Relaxed structures: GeSiN2O

One point defect at a time was put into GeSiN2O: O vacancy (next to 2 Ge); O vacancy (next to 2 Si); Si interstitial. The perfect cell has 30 atoms. Its lattice was held, and the atoms relaxed.

A neutral O vacancy (next to 2 Ge) in GeSiN2O (Cm), 30-atom cell, relaxed in PBE (VASP):
29
Lattice="2.8606 -4.584 5.0469 2.8606 4.584 5.0469 -5.6512 0 5.0074" pbc="T T T"
O 1.137 0 3.748
Si 0.911 -1.63 3.929
Si 0.911 1.63 3.929
N 0.803 -2.115 5.588
N 0.803 2.115 5.588
O -1.269 0 6.059
Ge -0.795 -1.682 6.401
Ge -0.795 1.682 6.401
Ge 2.032 -3.243 6.455
Ge 2.032 3.243 6.455
N 2.237 -2.565 8.207
N -3.44 -2.496 8.162
N -0.602 -2.083 8.195
N -0.602 2.083 8.195
N -3.44 2.496 8.162
N 2.237 2.565 8.207
O 1.166 0 8.544
Si -1.922 -2.994 8.888
Si 0.935 -1.605 8.893
Si 0.935 1.605 8.893
Si -1.922 2.994 8.888
N -2.022 -2.785 10.596
N 0.806 -1.856 10.603
N 0.806 1.856 10.603
N -2.022 2.785 10.596
O -1.466 0 11.163
Ge -0.833 -1.645 11.426
Ge -0.833 1.645 11.426
O 1.134 0 13.539

A neutral O vacancy (next to 2 Si) in GeSiN2O (Cm), 30-atom cell, relaxed in PBE (VASP):
29
Lattice="2.8606 -4.584 5.0469 2.8606 4.584 5.0469 -5.6512 0 5.0074" pbc="T T T"
O 1.142 0 3.524
Si 0.938 -1.611 3.881
Si 0.938 1.611 3.881
N 0.823 -1.854 5.588
N 0.823 1.854 5.588
O -1.434 0 6.277
Ge 2.03 -2.96 6.435
Ge -0.807 -1.663 6.438
Ge -0.807 1.663 6.438
Ge 2.03 2.96 6.435
N -3.423 -2.591 8.181
N 2.269 -2.475 8.21
N -0.578 -2.26 8.187
N -0.578 2.26 8.187
N 2.269 2.475 8.21
N -3.423 2.591 8.181
O 0.967 0 8.535
Si -1.909 -3.225 8.896
Si 0.905 -1.62 8.904
Si 0.905 1.62 8.904
Si -1.909 3.225 8.896
N -1.99 -2.811 10.601
N 0.833 -1.854 10.61
N 0.833 1.854 10.61
N -1.99 2.811 10.601
O -1.442 0 11.09
O 4.205 0 11.254
Ge -0.809 -1.639 11.414
Ge -0.809 1.639 11.414

A neutral Si interstitial in GeSiN2O (Cm), 30-atom cell, relaxed in PBE (VASP):
31
Lattice="2.8606 -4.584 5.0469 2.8606 4.584 5.0469 -5.6512 0 5.0074" pbc="T T T"
O 0.974 0.053 3.301
Si 0.964 -1.495 3.877
Si 0.964 1.601 3.877
N 0.893 -1.454 5.601
N 0.893 1.559 5.601
O -1.546 0.053 6.439
Ge 2.119 -2.554 6.468
Ge -0.726 -1.521 6.489
Ge -0.726 1.626 6.489
Ge 2.119 2.659 6.468
N -0.411 -2.203 8.196
N -0.411 2.308 8.196
N -3.291 -2.345 8.26
N 2.405 -2.224 8.255
N 2.405 2.33 8.255
N -3.291 2.45 8.26
O 0.762 0.053 8.554
Si -1.801 -2.909 8.974
Si 1.024 -1.504 8.998
Si 1.024 1.609 8.998
Si -1.801 3.014 8.974
O 2.907 0.053 9.917
N -1.898 -2.546 10.65
N -1.898 2.651 10.65
N 0.942 -1.847 10.677
N 0.942 1.952 10.677
Si 3.926 0.053 11.08
O -1.271 0.053 11.385
Ge -0.635 -1.586 11.552
Ge -0.635 1.692 11.552
O 1.112 0.053 13.755
